Relaxed structures: TiFe2

In TiFe2, every Fe atom was replaced by Cr, Mn or Co. Each began in the structure of TiFe2, and the atoms and the lattice relaxed within its symmetry.

TiCr2 (P63/mmc), relaxed in PBEsol (Quantum ESPRESSO):
{"group": "P6_3/mmc", "cell": {"a": 4.826, "c": 7.729}, "sites": [["Cr", "2a", 0, 0, 0], ["Cr", "6h", 0.1699, 0.3398, 0.75], ["Ti", "4f", "1/3", "2/3", 0.0605]]}
